Relaxed structures: Ti5Cu

In Ti5Cu, one Cu atom in 6 was replaced by Li, Ni or Pt. All runs used one cell of 36 atoms, in which the atoms and the lattice relaxed.

Ti5Cu (Cmmm), relaxed in r2SCAN:
{"group": "Cmmm", "cell": {"a": 4.031, "b": 11.967, "c": 4.023}, "sites": [["Cu", "2c", 0, 0.5, 0.5], ["Ti", "2a", 0, 0, 0], ["Ti", "4i", 0, 0.3325, 0], ["Ti", "4j", 0, 0.1637, 0.5]]}

Ti5Cu (Cmmm), relaxed in PBEsol:
{"group": "Cmmm", "cell": {"a": 3.985, "b": 11.929, "c": 3.949}, "sites": [["Cu", "2c", 0, 0.5, 0.5], ["Ti", "2a", 0, 0, 0], ["Ti", "4i", 0, 0.334, 0], ["Ti", "4j", 0, 0.1644, 0.5]]}

Ti5Cu (Cmmm), relaxed in r2SCAN+rVV10:
{"group": "Cmmm", "cell": {"a": 4.017, "b": 11.937, "c": 4.01}, "sites": [["Cu", "2c", 0, 0.5, 0.5], ["Ti", "2a", 0, 0, 0], ["Ti", "4i", 0, 0.3327, 0], ["Ti", "4j", 0, 0.1636, 0.5]]}

Ti5Cu (Cmmm), relaxed in HSE03:
{"group": "Cmmm", "cell": {"a": 4.054, "b": 11.893, "c": 4.056}, "sites": [["Cu", "2c", 0, 0.5, 0.5], ["Ti", "2a", 0, 0, 0], ["Ti", "4i", 0, 0.3302, 0], ["Ti", "4j", 0, 0.165, 0.5]]}

Ti5Cu (Cmmm), relaxed in HSE06:
{"group": "Cmmm", "cell": {"a": 4.053, "b": 11.878, "c": 4.059}, "sites": [["Cu", "2c", 0, 0.5, 0.5], ["Ti", "2a", 0, 0, 0], ["Ti", "4i", 0, 0.3299, 0], ["Ti", "4j", 0, 0.1651, 0.5]]}

Li substituting for Cu in Ti5Cu (Cmmm), 1 in 6, relaxed in r2SCAN:
{"group": "Cmmm", "cell": {"a": 11.954, "b": 12.132, "c": 8.095}, "sites": [["Cu", "2c", 0, 0.5, 0.5], ["Cu", "4i", 0, 0.1677, 0], ["Cu", "4j", 0, 0.1645, 0.5], ["Li", "2b", 0, 0.5, 0], ["Ti", "4g", 0.1698, 0, 0], ["Ti", "4h", 0.1587, 0, 0.5], ["Ti", "4k", 0, 0, 0.2397], ["Ti", "8n", 0, 0.3285, 0.2636], ["Ti", "8o", 0.1688, 0.5, 0.2548], ["Ti", "8p", 0.1627, 0.3321, 0], ["Ti", "8q", 0.1668, 0.3327, 0.5], ["Ti", "16r", 0.1677, 0.1661, 0.2473]]}

Li substituting for Cu in Ti5Cu (Cmmm), 1 in 6, relaxed in PBEsol:
{"group": "Cmmm", "cell": {"a": 11.876, "b": 12.002, "c": 7.958}, "sites": [["Cu", "2c", 0, 0.5, 0.5], ["Cu", "4i", 0, 0.1678, 0], ["Cu", "4j", 0, 0.1646, 0.5], ["Li", "2b", 0, 0.5, 0], ["Ti", "4g", 0.1686, 0, 0], ["Ti", "4h", 0.1607, 0, 0.5], ["Ti", "4k", 0, 0, 0.2429], ["Ti", "8n", 0, 0.3304, 0.2588], ["Ti", "8o", 0.1677, 0.5, 0.2548], ["Ti", "8p", 0.1641, 0.3323, 0], ["Ti", "8q", 0.1663, 0.3319, 0.5], ["Ti", "16r", 0.166, 0.1662, 0.2483]]}

Li substituting for Cu in Ti5Cu (Cmmm), 1 in 6, relaxed in r2SCAN+rVV10:
{"group": "Cmmm", "cell": {"a": 11.922, "b": 12.094, "c": 8.066}, "sites": [["Cu", "2c", 0, 0.5, 0.5], ["Cu", "4i", 0, 0.1679, 0], ["Cu", "4j", 0, 0.1646, 0.5], ["Li", "2b", 0, 0.5, 0], ["Ti", "4g", 0.1694, 0, 0], ["Ti", "4h", 0.1587, 0, 0.5], ["Ti", "4k", 0, 0, 0.2402], ["Ti", "8n", 0, 0.3289, 0.2628], ["Ti", "8o", 0.1686, 0.5, 0.2546], ["Ti", "8p", 0.1627, 0.3323, 0], ["Ti", "8q", 0.1666, 0.3327, 0.5], ["Ti", "16r", 0.1674, 0.1662, 0.2476]]}

Li substituting for Cu in Ti5Cu (Cmmm), 1 in 6, relaxed in HSE06:
{"group": "Cmmm", "cell": {"a": 11.897, "b": 12.165, "c": 8.154}, "sites": [["Cu", "2c", 0, 0.5, 0.5], ["Cu", "4i", 0, 0.1684, 0], ["Cu", "4j", 0, 0.1653, 0.5], ["Li", "2b", 0, 0.5, 0], ["Ti", "4g", 0.1693, 0, 0], ["Ti", "4h", 0.1609, 0, 0.5], ["Ti", "4k", 0, 0, 0.2408], ["Ti", "8n", 0, 0.3305, 0.2596], ["Ti", "8o", 0.1719, 0.5, 0.2521], ["Ti", "8p", 0.1648, 0.3332, 0], ["Ti", "8q", 0.1675, 0.3327, 0.5], ["Ti", "16r", 0.1697, 0.1666, 0.2495]]}

Ni substituting for Cu in Ti5Cu (Cmmm), 1 in 6, relaxed in r2SCAN:
{"group": "Cmmm", "cell": {"a": 11.952, "b": 12.045, "c": 8.069}, "sites": [["Cu", "2a", 0, 0, 0], ["Cu", "4g", 0.1712, 0.5, 0], ["Cu", "4h", 0.1677, 0.5, 0.5], ["Ni", "2d", 0, 0, 0.5], ["Ti", "4i", 0, 0.3336, 0], ["Ti", "4j", 0, 0.3448, 0.5], ["Ti", "4l", 0, 0.5, 0.2369], ["Ti", "8n", 0, 0.1734, 0.2474], ["Ti", "8o", 0.155, 0, 0.2702], ["Ti", "8p", 0.165, 0.1606, 0], ["Ti", "8q", 0.1651, 0.169, 0.5], ["Ti", "16r", 0.1692, 0.3354, 0.2495]]}

Ni substituting for Cu in Ti5Cu (Cmmm), 1 in 6, relaxed in PBEsol:
{"group": "Cmmm", "cell": {"a": 11.791, "b": 12.015, "c": 7.93}, "sites": [["Cu", "2a", 0, 0, 0], ["Cu", "4g", 0.1721, 0.5, 0], ["Cu", "4h", 0.1676, 0.5, 0.5], ["Ni", "2d", 0, 0, 0.5], ["Ti", "4i", 0, 0.3339, 0], ["Ti", "4j", 0, 0.3433, 0.5], ["Ti", "4l", 0, 0.5, 0.2368], ["Ti", "8n", 0, 0.1727, 0.2489], ["Ti", "8o", 0.1555, 0, 0.2676], ["Ti", "8p", 0.1649, 0.1619, 0], ["Ti", "8q", 0.1646, 0.1692, 0.5], ["Ti", "16r", 0.1696, 0.3372, 0.2496]]}

Ni substituting for Cu in Ti5Cu (Cmmm), 1 in 6, relaxed in r2SCAN+rVV10:
{"group": "Cmmm", "cell": {"a": 11.914, "b": 12.018, "c": 8.037}, "sites": [["Cu", "2a", 0, 0, 0], ["Cu", "4g", 0.1712, 0.5, 0], ["Cu", "4h", 0.1677, 0.5, 0.5], ["Ni", "2d", 0, 0, 0.5], ["Ti", "4i", 0, 0.3337, 0], ["Ti", "4j", 0, 0.3446, 0.5], ["Ti", "4l", 0, 0.5, 0.2373], ["Ti", "8n", 0, 0.173, 0.2476], ["Ti", "8o", 0.1553, 0, 0.2698], ["Ti", "8p", 0.1651, 0.1606, 0], ["Ti", "8q", 0.1652, 0.1689, 0.5], ["Ti", "16r", 0.1692, 0.3357, 0.2494]]}

Ni substituting for Cu in Ti5Cu (Cmmm), 1 in 6, relaxed in HSE06:
{"group": "Cmmm", "cell": {"a": 11.914, "b": 12.048, "c": 8.148}, "sites": [["Cu", "2c", 0, 0.5, 0.5], ["Cu", "4i", 0, 0.167, 0], ["Cu", "4j", 0, 0.1724, 0.5], ["Ni", "2b", 0, 0.5, 0], ["Ti", "4g", 0.1571, 0, 0], ["Ti", "4h", 0.166, 0, 0.5], ["Ti", "4k", 0, 0, 0.2544], ["Ti", "8n", 0, 0.3486, 0.2258], ["Ti", "8o", 0.1751, 0.5, 0.2583], ["Ti", "8p", 0.1707, 0.333, 0], ["Ti", "8q", 0.1632, 0.3359, 0.5], ["Ti", "16r", 0.1675, 0.1688, 0.25]]}

Pt substituting for Cu in Ti5Cu (Cmmm), 1 in 6, relaxed in r2SCAN:
{"group": "Cmmm", "cell": {"a": 11.997, "b": 12.112, "c": 8.057}, "sites": [["Cu", "2a", 0, 0, 0], ["Cu", "4g", 0.1706, 0.5, 0], ["Cu", "4h", 0.1662, 0.5, 0.5], ["Pt", "2d", 0, 0, 0.5], ["Ti", "4i", 0, 0.3349, 0], ["Ti", "4j", 0, 0.3444, 0.5], ["Ti", "4l", 0, 0.5, 0.2393], ["Ti", "8n", 0, 0.1732, 0.2459], ["Ti", "8o", 0.16, 0, 0.2612], ["Ti", "8p", 0.1649, 0.1618, 0], ["Ti", "8q", 0.1672, 0.1693, 0.5], ["Ti", "16r", 0.1682, 0.3344, 0.2508]]}

Pt substituting for Cu in Ti5Cu (Cmmm), 1 in 6, relaxed in PBEsol:
{"group": "Cmmm", "cell": {"a": 11.842, "b": 12.084, "c": 7.915}, "sites": [["Cu", "2a", 0, 0, 0], ["Cu", "4g", 0.1706, 0.5, 0], ["Cu", "4h", 0.1664, 0.5, 0.5], ["Pt", "2d", 0, 0, 0.5], ["Ti", "4i", 0, 0.3355, 0], ["Ti", "4j", 0, 0.3428, 0.5], ["Ti", "4l", 0, 0.5, 0.2411], ["Ti", "8n", 0, 0.1725, 0.2472], ["Ti", "8o", 0.1611, 0, 0.2579], ["Ti", "8p", 0.1649, 0.1632, 0], ["Ti", "8q", 0.1671, 0.1697, 0.5], ["Ti", "16r", 0.1684, 0.3362, 0.2504]]}

Pt substituting for Cu in Ti5Cu (Cmmm), 1 in 6, relaxed in r2SCAN+rVV10:
{"group": "Cmmm", "cell": {"a": 11.962, "b": 12.089, "c": 8.022}, "sites": [["Cu", "2a", 0, 0, 0], ["Cu", "4g", 0.1705, 0.5, 0], ["Cu", "4h", 0.1661, 0.5, 0.5], ["Pt", "2d", 0, 0, 0.5], ["Ti", "4i", 0, 0.3351, 0], ["Ti", "4j", 0, 0.3441, 0.5], ["Ti", "4l", 0, 0.5, 0.2396], ["Ti", "8n", 0, 0.1728, 0.2464], ["Ti", "8o", 0.1604, 0, 0.2607], ["Ti", "8p", 0.1648, 0.1619, 0], ["Ti", "8q", 0.1675, 0.1691, 0.5], ["Ti", "16r", 0.1681, 0.3347, 0.2506]]}

Pt substituting for Cu in Ti5Cu (Cmmm), 1 in 6, relaxed in HSE03:
{"group": "Cmmm", "cell": {"a": 12.0, "b": 12.089, "c": 8.13}, "sites": [["Cu", "2c", 0, 0.5, 0.5], ["Cu", "4i", 0, 0.165, 0], ["Cu", "4j", 0, 0.1711, 0.5], ["Pt", "2b", 0, 0.5, 0], ["Ti", "4g", 0.158, 0, 0], ["Ti", "4h", 0.1666, 0, 0.5], ["Ti", "4k", 0, 0, 0.2571], ["Ti", "8n", 0, 0.3426, 0.2343], ["Ti", "8o", 0.1735, 0.5, 0.2558], ["Ti", "8p", 0.1699, 0.3316, 0], ["Ti", "8q", 0.1636, 0.3357, 0.5], ["Ti", "16r", 0.1685, 0.1676, 0.2493]]}

Pt substituting for Cu in Ti5Cu (Cmmm), 1 in 6, relaxed in HSE06:
{"group": "Cmmm", "cell": {"a": 11.982, "b": 12.098, "c": 8.13}, "sites": [["Cu", "2c", 0, 0.5, 0.5], ["Cu", "4i", 0, 0.1647, 0], ["Cu", "4j", 0, 0.1712, 0.5], ["Pt", "2b", 0, 0.5, 0], ["Ti", "4g", 0.158, 0, 0], ["Ti", "4h", 0.1666, 0, 0.5], ["Ti", "4k", 0, 0, 0.2567], ["Ti", "8n", 0, 0.3428, 0.2338], ["Ti", "8o", 0.1735, 0.5, 0.257], ["Ti", "8p", 0.17, 0.3312, 0], ["Ti", "8q", 0.1636, 0.3357, 0.5], ["Ti", "16r", 0.1688, 0.1676, 0.2489]]}
